Tetragonal Zr2ZnAl from first principles

The starting structure is a calculated one from the Alexandria database (agm003169516).

Method
We optimised the atoms and lattice with plane-wave r2SCAN in our DFT code, keeping the symmetry. For comparison we relaxed it with the hybrid HSE06 (our DFT code).

Computing times, on virtual CPUs of a shared AMD EPYC server
Method | k-points | One run
r2SCAN (our DFT code) | 12×12×5 | 28 s on 1 CPU
r2SCAN (VASP) | 12×12×5 | not given
r2SCAN-L (VASP) | 12×12×5 | not given
rSCAN (VASP) | 12×12×5 | not given
HSE06 (our DFT code) | 10×10×4 | 44 s on 2 CPUs
One run is the wall time to compute the 4-atom cell from scratch, at fixed geometry with those k-points, plus any analysis of its bands, orbitals and charges, which differs between methods.

The plasma energy is the unscreened one, from the bands' slopes on the Fermi surface, which was sampled on a fine grid of its own, and not on the k-mesh. It is not the plasmon's energy, which is shifted by transitions between bands. Among metals that have been measured, Drude fits to optical data mostly come within 10% of such values for simple and noble metals. They are up to about 40% lower for transition metals and their compounds, and lower still for strongly correlated ones. The mean over directions is a root mean square, and can be far from the value in any one direction: here the values in the basal plane and along c differ by a factor of up to 1.8. The product ρλ of resistivity and mean free path follows from the Fermi surface alone, which was sampled on a fine grid of its own, and not on the k-mesh. It assumes one mean free path λ for all electrons, and gives neither ρ nor λ by itself. The smaller it is, the less resistivity a thin film's or wire's surfaces add. As a guide to real films it is rough: among metals that have been measured, fits to resistivity against thickness match it for some, and are larger for most, at times tenfold. The mean over directions is a harmonic one, and can be far from the value in any one direction: here the values in the basal plane and along c differ by a factor of up to 3.0. HSE06 tends to make a metal's bands too wide and its moments too large, so a GGA is often nearer to measurement.

Structure
{"space_group": "P4/mmm (No. 123)", "abc_angstrom": [3.056, 3.056, 8.03], "angles": [90, 90, 90], "sites": [["Al", "1d", 0.5, 0.5, 0.5], ["Zn", "1c", 0.5, 0.5, 0], ["Zr", "2g", 0, 0, 0.2454]]}

Stability
At 0 K, PBEsol in our DFT code finds no imaginary vibration in a supercell of 128 atoms.

Properties
Property | r2SCAN | HSE06
Formation energy (eV/atom) | −0.389 | −0.369
Volume per atom (Å³) | 18.75 | 18.81
Drude plasma energy (mean over directions), in eV | 4.09 | n/a
Resistivity times mean free path, ρλ (mean over directions), in 10⁻¹⁶ Ω m² | 11.8 | n/a

It has no band gap in r2SCAN, and the states at the Fermi level are mainly Zr d. It has none in HSE06 either.